Relaxed structures: C8H10BrNO

In C8H10BrNO, every Br atom was replaced by F, Cl or I. Each began in the structure of C8H10BrNO, and the atoms and the lattice relaxed within its symmetry.

C8H10BrNO (P-1), relaxed in HSE06+D3 (VASP):
{"group": "P-1", "cell": {"a": 5.062, "b": 9.299, "c": 9.382, "alpha": 103.36, "beta": 91.42, "gamma": 105.77}, "sites": [["Br", "2i", 0.2427, 0.8982, 0.6525], ["C", "2i", 0.1926, 0.3129, 0.7134], ["C", "2i", 0.2161, 0.4451, 0.8216], ["C", "2i", 0.293, 0.1481, 0.0391], ["C", "2i", 0.3571, 0.434, 0.2662], ["C", "2i", 0.3854, 0.5681, 0.3748], ["C", "2i", 0.3893, 0.3047, 0.6138], ["C", "2i", 0.443, 0.5734, 0.8323], ["C", "2i", 0.4637, 0.7155, 0.9487], ["H", "2i", 0.0266, 0.0815, 0.6995], ["H", "2i", 0.0602, 0.4495, 0.8978], ["H", "2i", 0.1012, 0.1797, 0.0336], ["H", "2i", 0.1546, 0.8488, 0.4025], ["H", "2i", 0.1695, 0.807, 0.2169], ["H", "2i", 0.1806, 0.3354, 0.2612], ["H", "2i", 0.2329, 0.5744, 0.4532], ["H", "2i", 0.2977, 0.0581, 0.9426], ["H", "2i", 0.2999, 0.1059, 0.1383], ["H", "2i", 0.3673, 0.2008, 0.5279], ["N", "2i", 0.0428, 0.822, 0.3001], ["O", "2i", 0.2811, 0.7194, 0.0322]]}

C8H10BrNO (P-1), relaxed in rVV10 (our DFT code):
{"group": "P-1", "cell": {"a": 5.017, "b": 9.226, "c": 9.321, "alpha": 101.99, "beta": 92.38, "gamma": 105.51}, "sites": [["Br", "2i", 0.2522, 0.8951, 0.655], ["C", "2i", 0.1917, 0.3119, 0.7145], ["C", "2i", 0.2167, 0.4444, 0.8226], ["C", "2i", 0.2835, 0.1465, 0.0386], ["C", "2i", 0.3505, 0.433, 0.2666], ["C", "2i", 0.3812, 0.5676, 0.3751], ["C", "2i", 0.3894, 0.304, 0.614], ["C", "2i", 0.4473, 0.574, 0.8326], ["C", "2i", 0.4686, 0.7161, 0.9484], ["H", "2i", 0.023, 0.0771, 0.7023], ["H", "2i", 0.06, 0.4485, 0.8993], ["H", "2i", 0.0884, 0.1787, 0.0318], ["H", "2i", 0.1641, 0.8507, 0.4022], ["H", "2i", 0.1714, 0.3336, 0.2622], ["H", "2i", 0.1765, 0.8104, 0.2142], ["H", "2i", 0.2279, 0.5735, 0.454], ["H", "2i", 0.2889, 0.0565, 0.9423], ["H", "2i", 0.2903, 0.1024, 0.1394], ["H", "2i", 0.3656, 0.2, 0.5282], ["N", "2i", 0.0486, 0.8249, 0.2982], ["O", "2i", 0.2816, 0.7197, 0.0314]]}

C8H10BrNO (P-1), relaxed in r2SCAN+D3(BJ) (our DFT code):
{"group": "P-1", "cell": {"a": 5.017, "b": 9.156, "c": 9.28, "alpha": 101.9, "beta": 92.48, "gamma": 105.38}, "sites": [["Br", "2i", 0.2496, 0.8962, 0.6535], ["C", "2i", 0.1908, 0.312, 0.7148], ["C", "2i", 0.2167, 0.4446, 0.8228], ["C", "2i", 0.2839, 0.1476, 0.0392], ["C", "2i", 0.3525, 0.4344, 0.2661], ["C", "2i", 0.3839, 0.5692, 0.3743], ["C", "2i", 0.3872, 0.3032, 0.6147], ["C", "2i", 0.4468, 0.5733, 0.8326], ["C", "2i", 0.4692, 0.7157, 0.9485], ["H", "2i", 0.0219, 0.0781, 0.7024], ["H", "2i", 0.0612, 0.4494, 0.8991], ["H", "2i", 0.0909, 0.1806, 0.0322], ["H", "2i", 0.1618, 0.849, 0.4017], ["H", "2i", 0.1739, 0.3356, 0.2613], ["H", "2i", 0.1751, 0.8088, 0.2149], ["H", "2i", 0.2319, 0.5756, 0.453], ["H", "2i", 0.2886, 0.0572, 0.9436], ["H", "2i", 0.29, 0.1041, 0.1401], ["H", "2i", 0.3622, 0.1989, 0.5293], ["N", "2i", 0.0483, 0.8237, 0.2981], ["O", "2i", 0.2851, 0.7197, 0.0312]]}

C8H10BrNO (P-1), relaxed in r2SCAN+D3(BJ)-ATM (our DFT code):
{"group": "P-1", "cell": {"a": 5.035, "b": 9.177, "c": 9.311, "alpha": 102.06, "beta": 92.4, "gamma": 105.38}, "sites": [["Br", "2i", 0.2478, 0.8964, 0.653], ["C", "2i", 0.1908, 0.3123, 0.7149], ["C", "2i", 0.2164, 0.4448, 0.8227], ["C", "2i", 0.286, 0.1479, 0.0392], ["C", "2i", 0.3541, 0.4346, 0.2657], ["C", "2i", 0.3851, 0.5693, 0.3737], ["C", "2i", 0.3869, 0.3033, 0.6152], ["C", "2i", 0.4458, 0.5733, 0.8327], ["C", "2i", 0.468, 0.7156, 0.9485], ["H", "2i", 0.0222, 0.0787, 0.7019], ["H", "2i", 0.0612, 0.4497, 0.8988], ["H", "2i", 0.0936, 0.1807, 0.0323], ["H", "2i", 0.1603, 0.8484, 0.4018], ["H", "2i", 0.1741, 0.8082, 0.2154], ["H", "2i", 0.1762, 0.3359, 0.2609], ["H", "2i", 0.2334, 0.5757, 0.4522], ["H", "2i", 0.2907, 0.0575, 0.9438], ["H", "2i", 0.292, 0.1047, 0.1398], ["H", "2i", 0.3622, 0.1991, 0.53], ["N", "2i", 0.0476, 0.8232, 0.2983], ["O", "2i", 0.2848, 0.7196, 0.0313]]}

C8H10FNO (P-1), relaxed in rVV10 (our DFT code):
{"group": "P-1", "cell": {"a": 5.348, "b": 7.974, "c": 8.86, "alpha": 77.01, "beta": 75.03, "gamma": 86.63}, "sites": [["C", "2i", 0.2556, 0.6883, 0.701], ["C", "2i", 0.2565, 0.8028, 0.5574], ["C", "2i", 0.2994, 0.0393, 0.8648], ["C", "2i", 0.3061, 0.287, 0.5562], ["C", "2i", 0.3109, 0.4015, 0.4106], ["C", "2i", 0.4684, 0.9428, 0.2762], ["C", "2i", 0.4716, 0.5852, 0.7186], ["C", "2i", 0.4761, 0.8165, 0.4273], ["F", "2i", 0.1494, 0.638, 0.1034], ["H", "2i", 0.0619, 0.4551, 0.1447], ["H", "2i", 0.079, 0.6714, 0.9458], ["H", "2i", 0.088, 0.883, 0.5453], ["H", "2i", 0.1063, 0.2323, 0.1861], ["H", "2i", 0.1164, 0.0448, 0.8295], ["H", "2i", 0.1356, 0.2803, 0.6566], ["H", "2i", 0.1455, 0.4837, 0.3954], ["H", "2i", 0.2969, 0.1496, 0.9209], ["H", "2i", 0.3115, 0.9203, 0.953], ["H", "2i", 0.4741, 0.4957, 0.8311], ["N", "2i", 0.0264, 0.6709, 0.8351], ["O", "2i", 0.2698, 0.0293, 0.2676]]}

C8H10FNO (P-1), relaxed in r2SCAN+D3(BJ) (our DFT code):
{"group": "P-1", "cell": {"a": 5.331, "b": 7.984, "c": 8.777, "alpha": 76.78, "beta": 75.2, "gamma": 86.43}, "sites": [["C", "2i", 0.2535, 0.6869, 0.7022], ["C", "2i", 0.2565, 0.8023, 0.5582], ["C", "2i", 0.2935, 0.0376, 0.8612], ["C", "2i", 0.3067, 0.2873, 0.5531], ["C", "2i", 0.3135, 0.4028, 0.4073], ["C", "2i", 0.4683, 0.5836, 0.7209], ["C", "2i", 0.4718, 0.9438, 0.2776], ["C", "2i", 0.477, 0.8164, 0.4294], ["F", "2i", 0.1405, 0.6359, 0.1041], ["H", "2i", 0.0601, 0.4573, 0.1447], ["H", "2i", 0.0751, 0.6696, 0.9465], ["H", "2i", 0.0892, 0.8826, 0.5449], ["H", "2i", 0.108, 0.236, 0.1877], ["H", "2i", 0.1155, 0.0336, 0.8227], ["H", "2i", 0.1359, 0.2798, 0.6529], ["H", "2i", 0.1492, 0.4852, 0.3912], ["H", "2i", 0.2763, 0.1518, 0.912], ["H", "2i", 0.3103, 0.9239, 0.9538], ["H", "2i", 0.4682, 0.4935, 0.8339], ["N", "2i", 0.0248, 0.6691, 0.8349], ["O", "2i", 0.2753, 0.0298, 0.2674]]}

C8H10FNO (P-1), relaxed in r2SCAN+D3(BJ)-ATM (our DFT code):
{"group": "P-1", "cell": {"a": 5.358, "b": 8.038, "c": 8.806, "alpha": 76.43, "beta": 75.12, "gamma": 85.98}, "sites": [["C", "2i", 0.2547, 0.6866, 0.7013], ["C", "2i", 0.2574, 0.8024, 0.5576], ["C", "2i", 0.2931, 0.0357, 0.86], ["C", "2i", 0.3071, 0.2869, 0.5531], ["C", "2i", 0.3134, 0.4027, 0.4077], ["C", "2i", 0.4691, 0.5834, 0.7202], ["C", "2i", 0.4723, 0.9449, 0.2779], ["C", "2i", 0.4772, 0.8168, 0.4293], ["F", "2i", 0.1359, 0.6343, 0.1041], ["H", "2i", 0.0566, 0.4575, 0.1457], ["H", "2i", 0.0754, 0.6685, 0.9453], ["H", "2i", 0.0904, 0.8826, 0.5443], ["H", "2i", 0.1064, 0.2372, 0.1891], ["H", "2i", 0.1172, 0.0302, 0.8209], ["H", "2i", 0.137, 0.2794, 0.6527], ["H", "2i", 0.1495, 0.485, 0.3914], ["H", "2i", 0.2716, 0.1496, 0.9102], ["H", "2i", 0.3112, 0.9228, 0.953], ["H", "2i", 0.4692, 0.4932, 0.8329], ["N", "2i", 0.0267, 0.6684, 0.8335], ["O", "2i", 0.2765, 0.031, 0.2674]]}

C8H10ClNO (P-1), relaxed in rVV10 (our DFT code):
{"group": "P-1", "cell": {"a": 5.076, "b": 8.853, "c": 9.176, "alpha": 101.7, "beta": 105.76, "gamma": 91.48}, "sites": [["C", "2i", 0.2084, 0.7094, 0.3076], ["C", "2i", 0.2253, 0.8174, 0.443], ["C", "2i", 0.2931, 0.0463, 0.1423], ["C", "2i", 0.3375, 0.2731, 0.436], ["C", "2i", 0.3601, 0.3816, 0.5736], ["C", "2i", 0.4129, 0.6082, 0.2975], ["C", "2i", 0.4538, 0.8267, 0.5732], ["C", "2i", 0.4653, 0.943, 0.7179], ["Cl", "2i", 0.2352, 0.654, 0.8974], ["H", "2i", 0.0397, 0.6981, 0.0718], ["H", "2i", 0.0641, 0.8949, 0.4489], ["H", "2i", 0.0976, 0.0444, 0.1719], ["H", "2i", 0.14, 0.4134, 0.8544], ["H", "2i", 0.159, 0.2153, 0.814], ["H", "2i", 0.1601, 0.2694, 0.3361], ["H", "2i", 0.2026, 0.4618, 0.5814], ["H", "2i", 0.298, 0.9441, 0.0533], ["H", "2i", 0.3081, 0.1514, 0.0971], ["H", "2i", 0.3968, 0.5225, 0.1912], ["N", "2i", 0.0302, 0.3033, 0.8294], ["O", "2i", 0.2746, 0.0276, 0.7217]]}

C8H10ClNO (P-1), relaxed in r2SCAN+D3(BJ) (our DFT code):
{"group": "P-1", "cell": {"a": 5.068, "b": 8.828, "c": 9.098, "alpha": 101.63, "beta": 105.51, "gamma": 91.76}, "sites": [["C", "2i", 0.2058, 0.7098, 0.3071], ["C", "2i", 0.2244, 0.8178, 0.4428], ["C", "2i", 0.292, 0.0464, 0.1441], ["C", "2i", 0.3407, 0.2724, 0.4382], ["C", "2i", 0.365, 0.3807, 0.5761], ["C", "2i", 0.4081, 0.609, 0.2959], ["C", "2i", 0.4527, 0.8269, 0.572], ["C", "2i", 0.466, 0.9431, 0.7173], ["Cl", "2i", 0.2327, 0.6524, 0.8981], ["H", "2i", 0.0376, 0.6982, 0.0722], ["H", "2i", 0.0649, 0.8949, 0.4496], ["H", "2i", 0.0992, 0.0403, 0.1752], ["H", "2i", 0.14, 0.413, 0.8533], ["H", "2i", 0.1591, 0.2163, 0.8128], ["H", "2i", 0.1636, 0.2683, 0.3389], ["H", "2i", 0.2093, 0.4607, 0.5846], ["H", "2i", 0.2989, 0.9471, 0.0531], ["H", "2i", 0.3011, 0.1533, 0.1016], ["H", "2i", 0.3898, 0.5235, 0.1893], ["N", "2i", 0.0316, 0.3031, 0.8288], ["O", "2i", 0.2782, 0.0271, 0.7221]]}

C8H10ClNO (P-1), relaxed in r2SCAN+D3(BJ)-ATM (our DFT code):
{"group": "P-1", "cell": {"a": 5.084, "b": 8.87, "c": 9.122, "alpha": 101.89, "beta": 105.45, "gamma": 91.65}, "sites": [["C", "2i", 0.2061, 0.7097, 0.3076], ["C", "2i", 0.2245, 0.8178, 0.443], ["C", "2i", 0.2938, 0.0458, 0.1447], ["C", "2i", 0.3424, 0.2719, 0.4382], ["C", "2i", 0.3663, 0.3804, 0.5759], ["C", "2i", 0.4079, 0.6091, 0.2963], ["C", "2i", 0.4518, 0.8273, 0.572], ["C", "2i", 0.4652, 0.9437, 0.717], ["Cl", "2i", 0.2301, 0.6517, 0.8979], ["H", "2i", 0.0383, 0.6975, 0.073], ["H", "2i", 0.0654, 0.8948, 0.4498], ["H", "2i", 0.1015, 0.0399, 0.1757], ["H", "2i", 0.1379, 0.4131, 0.8525], ["H", "2i", 0.1579, 0.2173, 0.8119], ["H", "2i", 0.1661, 0.2678, 0.3392], ["H", "2i", 0.211, 0.4602, 0.5844], ["H", "2i", 0.3006, 0.9465, 0.0537], ["H", "2i", 0.3028, 0.1519, 0.1022], ["H", "2i", 0.3899, 0.5236, 0.1899], ["N", "2i", 0.0304, 0.3036, 0.8279], ["O", "2i", 0.2785, 0.0278, 0.7218]]}

C8H10INO (P-1), relaxed in rVV10 (our DFT code):
{"group": "P-1", "cell": {"a": 5.049, "b": 9.177, "c": 9.936, "alpha": 101.86, "beta": 92.99, "gamma": 104.61}, "sites": [["C", "2i", 0.1764, 0.3208, 0.7233], ["C", "2i", 0.2094, 0.4491, 0.831], ["C", "2i", 0.2795, 0.1503, 0.0273], ["C", "2i", 0.3653, 0.3152, 0.6256], ["C", "2i", 0.3668, 0.4281, 0.2532], ["C", "2i", 0.4054, 0.5581, 0.3613], ["C", "2i", 0.44, 0.5767, 0.8433], ["C", "2i", 0.4709, 0.7152, 0.9578], ["H", "2i", 0.0052, 0.0851, 0.707], ["H", "2i", 0.0587, 0.4511, 0.9051], ["H", "2i", 0.089, 0.1872, 0.0211], ["H", "2i", 0.1799, 0.8374, 0.3871], ["H", "2i", 0.1878, 0.8011, 0.2111], ["H", "2i", 0.1878, 0.3302, 0.2469], ["H", "2i", 0.2579, 0.5613, 0.4375], ["H", "2i", 0.2817, 0.1027, 0.1204], ["H", "2i", 0.2818, 0.0611, 0.9356], ["H", "2i", 0.3343, 0.2144, 0.5405], ["I", "2i", 0.2599, 0.8834, 0.6526], ["N", "2i", 0.0628, 0.8145, 0.2907], ["O", "2i", 0.2907, 0.7185, 0.0382]]}

C8H10INO (P-1), relaxed in r2SCAN+D3(BJ) (our DFT code):
{"group": "P-1", "cell": {"a": 5.05, "b": 9.152, "c": 9.896, "alpha": 101.86, "beta": 93.06, "gamma": 104.7}, "sites": [["C", "2i", 0.1777, 0.3207, 0.7242], ["C", "2i", 0.2108, 0.4487, 0.8315], ["C", "2i", 0.28, 0.152, 0.0276], ["C", "2i", 0.3657, 0.3146, 0.627], ["C", "2i", 0.367, 0.4295, 0.252], ["C", "2i", 0.4057, 0.5593, 0.3598], ["C", "2i", 0.4407, 0.5756, 0.8439], ["C", "2i", 0.4715, 0.7142, 0.958], ["H", "2i", 0.0059, 0.0866, 0.7077], ["H", "2i", 0.0607, 0.4513, 0.9052], ["H", "2i", 0.0914, 0.1889, 0.0198], ["H", "2i", 0.1758, 0.836, 0.3863], ["H", "2i", 0.1847, 0.7997, 0.2116], ["H", "2i", 0.1888, 0.332, 0.2454], ["H", "2i", 0.2591, 0.5626, 0.4356], ["H", "2i", 0.2802, 0.1064, 0.1214], ["H", "2i", 0.2831, 0.0621, 0.9373], ["H", "2i", 0.3341, 0.2138, 0.5424], ["I", "2i", 0.2588, 0.8856, 0.6517], ["N", "2i", 0.0606, 0.8135, 0.2902], ["O", "2i", 0.2933, 0.7176, 0.0377]]}

C8H10INO (P-1), relaxed in r2SCAN+D3(BJ)-ATM (our DFT code):
{"group": "P-1", "cell": {"a": 5.067, "b": 9.182, "c": 9.924, "alpha": 102.06, "beta": 92.91, "gamma": 104.74}, "sites": [["C", "2i", 0.1775, 0.3209, 0.7241], ["C", "2i", 0.2103, 0.4487, 0.8313], ["C", "2i", 0.2821, 0.1526, 0.0281], ["C", "2i", 0.3651, 0.3146, 0.627], ["C", "2i", 0.3688, 0.4298, 0.2522], ["C", "2i", 0.4071, 0.5596, 0.3598], ["C", "2i", 0.4395, 0.5754, 0.8436], ["C", "2i", 0.4703, 0.7138, 0.9577], ["H", "2i", 0.0058, 0.0874, 0.7073], ["H", "2i", 0.0606, 0.4514, 0.9048], ["H", "2i", 0.094, 0.1892, 0.0207], ["H", "2i", 0.175, 0.8356, 0.3862], ["H", "2i", 0.184, 0.7991, 0.2118], ["H", "2i", 0.1912, 0.3325, 0.2457], ["H", "2i", 0.2608, 0.5631, 0.4355], ["H", "2i", 0.2826, 0.1072, 0.1216], ["H", "2i", 0.285, 0.0628, 0.9378], ["H", "2i", 0.3338, 0.2138, 0.5425], ["I", "2i", 0.2574, 0.8861, 0.6513], ["N", "2i", 0.0603, 0.813, 0.2904], ["O", "2i", 0.2929, 0.7172, 0.0375]]}
